Relaxed structures: Ti3Ir

In Ti3Ir, every Ti atom was replaced by V or Nb. Each began in the structure of Ti3Ir, and the atoms and the lattice relaxed within its symmetry.

Ti3Ir (Pm-3n), relaxed in PBEsol (VASP):
{"group": "Pm-3n", "cell": {"a": 4.954}, "sites": [["Ir", "2a", 0, 0, 0], ["Ti", "6c", 0, 0.5, 0.25]]}

V3Ir (Pm-3n), held on the lattice of Ti3Ir, relaxed in PBEsol (VASP):
{"group": "Pm-3n", "cell": {"a": 4.954}, "sites": [["Ir", "2a", 0, 0, 0], ["V", "6c", 0, 0.5, 0.25]]}

V3Ir (Pm-3n), held on the lattice of Ti3Ir, relaxed in LDA (ABINIT):
{"group": "Pm-3n", "cell": {"a": 4.909}, "sites": [["Ir", "2a", 0, 0, 0], ["V", "6c", 0, 0.5, 0.25]]}
